Relaxed structures: Si

In pure Si, one Si atom in 54 was replaced by B, C or P. All runs used one cell of 54 atoms, in which the atoms and the lattice relaxed.

B substituting for Si in Si (Fd-3m), 1 in 54, relaxed in PBE (VASP):
{"group": "F-43m", "cell": {"a": 16.318}, "sites": [["B", "4d", 0.25, 0.25, 0.75], ["Si", "4b", 0, 0, 0.5], ["Si", "16e", 0.0831, 0.0831, 0.0831], ["Si", "16e", 0.0834, 0.0834, 0.4166], ["Si", "16e", 0.1666, 0.1666, 0.1666], ["Si", "16e", 0.1758, 0.1758, 0.8242], ["Si", "24f", 0, 0, 0.1671], ["Si", "24g", 0.0829, 0.25, 0.25], ["Si", "48h", 0.0008, 0.1665, 0.6665], ["Si", "48h", 0.0857, 0.0857, 0.7512]]}

C substituting for Si in Si (Fd-3m), 1 in 54, relaxed in PBE (VASP):
{"group": "F-43m", "cell": {"a": 16.29}, "sites": [["C", "4c", 0.25, 0.25, 0.25], ["Si", "4b", 0, 0, 0.5], ["Si", "16e", 0.0833, 0.0833, 0.5833], ["Si", "16e", 0.0833, 0.0833, 0.9167], ["Si", "16e", 0.1667, 0.1667, 0.8333], ["Si", "16e", 0.1776, 0.1776, 0.1776], ["Si", "24f", 0, 0, 0.1667], ["Si", "24g", 0.0831, 0.25, 0.75], ["Si", "48h", 0.0002, 0.1665, 0.3335], ["Si", "48h", 0.0862, 0.0862, 0.2501]]}

P substituting for Si in Si (Fd-3m), 1 in 54, spin-polarized, relaxed in PBE (VASP):
{"group": "F-43m", "cell": {"a": 16.383}, "sites": [["P", "4d", 0.25, 0.25, 0.75], ["Si", "4b", 0, 0, 0.5], ["Si", "16e", 0.0832, 0.0832, 0.4168], ["Si", "16e", 0.0834, 0.0834, 0.0834], ["Si", "16e", 0.1666, 0.1666, 0.8334], ["Si", "16e", 0.1667, 0.1667, 0.1667], ["Si", "24f", 0, 0, 0.1661], ["Si", "24g", 0.0835, 0.25, 0.25], ["Si", "48h", 0.0004, 0.1667, 0.3333], ["Si", "48h", 0.0834, 0.0834, 0.7491]]}
